Relaxed structures: Hf2Nb4C5

In Hf2Nb4C5, one Nb atom in 12 (site 1 of 2) was replaced by V or Ta. All runs used one cell of 33 atoms, in which the atoms and the lattice relaxed.

V substituting for Nb (site 1 of 2) in Hf2Nb4C5 (C2), 1 in 12, relaxed in PBE (GPAW):
33
Lattice="-0.894 -4.7616 -5.2184 -0.8969 4.7621 -5.2183 7.4512 -0.0022 -5.2466" pbc="T T T"
Nb 3.678 -0.013 -14.269
C 4.735 -1.561 -13.043
C 4.73 1.533 -13.049
V 5.83 -0.017 -11.909
Nb 5.582 -3.053 -11.791
Hf 5.601 3.081 -11.761
C 6.536 -1.555 -10.489
C 6.537 1.505 -10.488
C 3.777 3.168 -10.452
C 0.985 1.548 -10.446
Hf 4.733 -1.662 -9.155
Nb 1.969 -3.076 -9.121
Nb 4.756 1.693 -9.124
Hf 1.943 3.106 -9.149
Nb 1.767 -0.012 -9.043
C 2.836 -4.736 -7.837
C 2.831 -1.592 -7.837
C 0.017 0.026 -7.825
C 5.615 0.025 -7.85
C 2.829 1.57 -7.837
C 0.043 3.167 -7.833
Nb 3.693 -3.078 -6.561
Nb 3.887 -0.012 -6.63
Nb 0.899 1.676 -6.554
Nb 1.094 4.749 -6.625
Hf 0.924 -1.644 -6.524
Hf 3.719 3.113 -6.526
C 4.674 1.551 -5.235
C 1.88 3.169 -5.229
Nb 0.077 -3.081 -3.894
Hf 0.048 3.107 -3.926
Nb -0.115 -0.013 -3.832
C 0.94 1.572 -2.616

Ta substituting for Nb (site 1 of 2) in Hf2Nb4C5 (C2), 1 in 12, relaxed in PBE (GPAW):
33
Lattice="-0.9012 -4.782 -5.2307 -0.9006 4.7821 -5.2309 7.4653 0.0006 -5.2537" pbc="T T T"
C 4.723 -1.589 -13.093
C 4.724 1.572 -13.093
Ta 5.772 -0.01 -11.883
Nb 5.582 -3.087 -11.814
Hf 5.609 3.119 -11.784
C 6.561 -1.587 -10.49
C 6.563 1.549 -10.49
C 0.987 1.553 -10.469
C 3.776 3.187 -10.476
Hf 4.733 -1.667 -9.175
Hf 1.944 3.116 -9.17
Nb 1.97 -3.085 -9.138
Nb 1.771 -0.012 -9.068
Nb 4.757 1.696 -9.146
Nb 4.561 4.769 -9.078
C 2.831 -4.757 -7.858
C 2.832 -1.596 -7.857
C 5.62 0.025 -7.864
C 2.832 1.575 -7.857
C 0.036 0.025 -7.847
Nb 3.695 -3.087 -6.573
Nb 3.89 -0.012 -6.647
Nb 0.909 1.7 -6.571
Nb 1.101 4.77 -6.64
Hf 0.933 -1.667 -6.539
Hf 3.721 3.118 -6.544
C 4.677 1.552 -5.245
C 1.889 3.187 -5.237
Nb 0.082 -3.082 -3.906
Hf 0.056 3.112 -3.935
Nb -0.114 -0.013 -3.827
C 0.945 -1.594 -2.621
C 0.944 1.574 -2.621
